Relaxed structures: Mg3Cd5S8

In Mg3Cd5S8, every Cd atom was replaced by Zn, Hg or Pb. Each began in the structure of Mg3Cd5S8, and the atoms and the lattice relaxed within its symmetry.

Mg3Cd5S8 (R3m), relaxed in r2SCAN (VASP):
{"group": "R3m", "cell": {"a": 4.1, "c": 80.305}, "sites": [["Cd", "3a", 0, 0, 0.1252], ["Cd", "3a", 0, 0, 0.2506], ["Cd", "3a", 0, 0, 0.376], ["Cd", "3a", 0, 0, 0.8743], ["Cd", "3a", 0, 0, 0.9997], ["Mg", "3a", 0, 0, 0.4994], ["Mg", "3a", 0, 0, 0.6248], ["Mg", "3a", 0, 0, 0.7502], ["S", "3a", 0, 0, 0.0314], ["S", "3a", 0, 0, 0.157], ["S", "3a", 0, 0, 0.2823], ["S", "3a", 0, 0, 0.4077], ["S", "3a", 0, 0, 0.5298], ["S", "3a", 0, 0, 0.6552], ["S", "3a", 0, 0, 0.7806], ["S", "3a", 0, 0, 0.906]]}

Mg3Cd5S8 (R3m), relaxed in PBEsol (VASP):
{"group": "R3m", "cell": {"a": 4.08, "c": 79.67}, "sites": [["Cd", "3a", 0, 0, 0.0002], ["Cd", "3a", 0, 0, 0.1256], ["Cd", "3a", 0, 0, 0.6242], ["Cd", "3a", 0, 0, 0.7495], ["Cd", "3a", 0, 0, 0.8748], ["Mg", "3a", 0, 0, 0.25], ["Mg", "3a", 0, 0, 0.3753], ["Mg", "3a", 0, 0, 0.5006], ["S", "3a", 0, 0, 0.0939], ["S", "3a", 0, 0, 0.2193], ["S", "3a", 0, 0, 0.3446], ["S", "3a", 0, 0, 0.47], ["S", "3a", 0, 0, 0.5924], ["S", "3a", 0, 0, 0.7178], ["S", "3a", 0, 0, 0.8431], ["S", "3a", 0, 0, 0.9686]]}

Mg3Zn5S8 (R3m), relaxed in r2SCAN (VASP):
{"group": "R3m", "cell": {"a": 3.876, "c": 76.163}, "sites": [["Mg", "3a", 0, 0, 0.5004], ["Mg", "3a", 0, 0, 0.625], ["Mg", "3a", 0, 0, 0.7496], ["S", "3a", 0, 0, 0.0311], ["S", "3a", 0, 0, 0.1557], ["S", "3a", 0, 0, 0.2802], ["S", "3a", 0, 0, 0.4048], ["S", "3a", 0, 0, 0.5326], ["S", "3a", 0, 0, 0.6572], ["S", "3a", 0, 0, 0.7817], ["S", "3a", 0, 0, 0.9065], ["Zn", "3a", 0, 0, 0.0005], ["Zn", "3a", 0, 0, 0.1251], ["Zn", "3a", 0, 0, 0.2496], ["Zn", "3a", 0, 0, 0.3742], ["Zn", "3a", 0, 0, 0.8759]]}

Mg3Zn5S8 (R3m), relaxed in PBEsol (VASP):
{"group": "R3m", "cell": {"a": 3.859, "c": 76.008}, "sites": [["Mg", "3a", 0, 0, 0.5006], ["Mg", "3a", 0, 0, 0.6251], ["Mg", "3a", 0, 0, 0.7496], ["S", "3a", 0, 0, 0.031], ["S", "3a", 0, 0, 0.1556], ["S", "3a", 0, 0, 0.2801], ["S", "3a", 0, 0, 0.4046], ["S", "3a", 0, 0, 0.5328], ["S", "3a", 0, 0, 0.6573], ["S", "3a", 0, 0, 0.7818], ["S", "3a", 0, 0, 0.9065], ["Zn", "3a", 0, 0, 0.0005], ["Zn", "3a", 0, 0, 0.1251], ["Zn", "3a", 0, 0, 0.2495], ["Zn", "3a", 0, 0, 0.3741], ["Zn", "3a", 0, 0, 0.876]]}

Mg3Hg5S8 (R3m), relaxed in PBEsol (VASP):
{"group": "R3m", "cell": {"a": 4.115, "c": 79.685}, "sites": [["Hg", "3a", 0, 0, 0.0005], ["Hg", "3a", 0, 0, 0.1259], ["Hg", "3a", 0, 0, 0.6239], ["Hg", "3a", 0, 0, 0.7494], ["Hg", "3a", 0, 0, 0.8748], ["Mg", "3a", 0, 0, 0.2501], ["Mg", "3a", 0, 0, 0.3755], ["Mg", "3a", 0, 0, 0.501], ["S", "3a", 0, 0, 0.094], ["S", "3a", 0, 0, 0.2193], ["S", "3a", 0, 0, 0.3448], ["S", "3a", 0, 0, 0.4702], ["S", "3a", 0, 0, 0.5919], ["S", "3a", 0, 0, 0.7174], ["S", "3a", 0, 0, 0.8428], ["S", "3a", 0, 0, 0.9686]]}

Mg3Pb5S8 (R3m), unstable to distortion according to a learned potential, relaxed in PBEsol (VASP):
{"group": "R3m", "cell": {"a": 4.079, "c": 96.327}, "sites": [["Mg", "3a", 0, 0, 0.2483], ["Mg", "3a", 0, 0, 0.3748], ["Mg", "3a", 0, 0, 0.5014], ["Pb", "3a", 0, 0, 0.0008], ["Pb", "3a", 0, 0, 0.1273], ["Pb", "3a", 0, 0, 0.6209], ["Pb", "3a", 0, 0, 0.7474], ["Pb", "3a", 0, 0, 0.8742], ["S", "3a", 0, 0, 0.0955], ["S", "3a", 0, 0, 0.222], ["S", "3a", 0, 0, 0.3486], ["S", "3a", 0, 0, 0.4751], ["S", "3a", 0, 0, 0.5884], ["S", "3a", 0, 0, 0.715], ["S", "3a", 0, 0, 0.8415], ["S", "3a", 0, 0, 0.9689]]}

Mg3Pb5S8 (R3m), held on the lattice of Mg3Cd5S8, relaxed in r2SCAN (VASP):
{"group": "R3m", "cell": {"a": 4.1, "c": 80.308}, "sites": [["Mg", "3a", 0, 0, 0.2504], ["Mg", "3a", 0, 0, 0.3777], ["Mg", "3a", 0, 0, 0.5047], ["Pb", "3a", 0, 0, 0.0012], ["Pb", "3a", 0, 0, 0.1283], ["Pb", "3a", 0, 0, 0.6197], ["Pb", "3a", 0, 0, 0.7468], ["Pb", "3a", 0, 0, 0.8743], ["S", "3a", 0, 0, 0.095], ["S", "3a", 0, 0, 0.2216], ["S", "3a", 0, 0, 0.3489], ["S", "3a", 0, 0, 0.476], ["S", "3a", 0, 0, 0.5854], ["S", "3a", 0, 0, 0.7125], ["S", "3a", 0, 0, 0.8397], ["S", "3a", 0, 0, 0.9679]]}

Mg3Pb5S8 (R3m), held on the lattice of Mg3Cd5S8, relaxed in PBEsol (VASP):
{"group": "R3m", "cell": {"a": 4.08, "c": 79.67}, "sites": [["Mg", "3a", 0, 0, 0.4943], ["Mg", "3a", 0, 0, 0.6214], ["Mg", "3a", 0, 0, 0.7488], ["Pb", "3a", 0, 0, 0.1259], ["Pb", "3a", 0, 0, 0.2536], ["Pb", "3a", 0, 0, 0.3808], ["Pb", "3a", 0, 0, 0.8715], ["Pb", "3a", 0, 0, 0.9987], ["S", "3a", 0, 0, 0.0321], ["S", "3a", 0, 0, 0.161], ["S", "3a", 0, 0, 0.2885], ["S", "3a", 0, 0, 0.4156], ["S", "3a", 0, 0, 0.5236], ["S", "3a", 0, 0, 0.6508], ["S", "3a", 0, 0, 0.7782], ["S", "3a", 0, 0, 0.9049]]}
